MoWB8 (Pmmm)

This crystal was modelled from CrB4 (Immm) by replacing Cr by W, then making a 1 + 1 superlattice of W and Mo (100) planes.

We optimised the atoms and lattice with plane-wave PBEsol, keeping the symmetry. For comparison we relaxed it with the machine-learned potential PET-MAD-S 1.6.

Computing times, on virtual CPUs of a shared Intel Xeon (Granite Rapids) server
Method | k-points | One run
PBEsol | 11×6×6 | 53 s on 1 CPU
r2SCAN | 11×6×6 | 38 s on 1 CPU
PET-MAD-S 1.6 | n/a | under 1 s on 1 CPU
One run is the wall time to compute the 10-atom cell from scratch, at fixed geometry with those k-points, plus any analysis of its bands, orbitals and charges, which differs between methods.

The density of states is a broadened average over interpolated bands, and can be 20% or more from the value at the Fermi level itself. The k-mesh alone can make changes of about 3% in the density of states, so its trend here is hardly resolved.

The crystal is orthorhombic (Pmmm). Its primitive cell in extended XYZ format, in Å:
10
Lattice="0 0 -2.9506 0 -4.9486 0 -5.7649 0 0" pbc="T T T"
B -3.774 -0.937 0
B -0.888 -3.415 -1.475
B -3.774 -4.011 0
B -0.888 -1.534 -1.475
B -1.991 -0.937 0
B -4.877 -3.415 -1.475
B -1.991 -4.011 0
B -4.877 -1.534 -1.475
Mo 0 0 0
W -2.882 -2.474 -1.475

At 0 K, PBEsol finds no imaginary vibration at the zone centre, though PET-MAD-S 1.6 finds it unstable, with imaginary vibration at the zone centre (down to 162i cm⁻¹).

Property | PBEsol | PET-MAD-S 1.6
Formation energy (eV/atom) | −0.187 | −0.194
Volume per atom (Å³) | 8.42 | 8.42
Density of states within 0.4 eV of E_F (states/eV per atom) | 0.10 | n/a

It has no band gap in PBEsol, and the states at the Fermi level are mainly B p, Mo d and W d.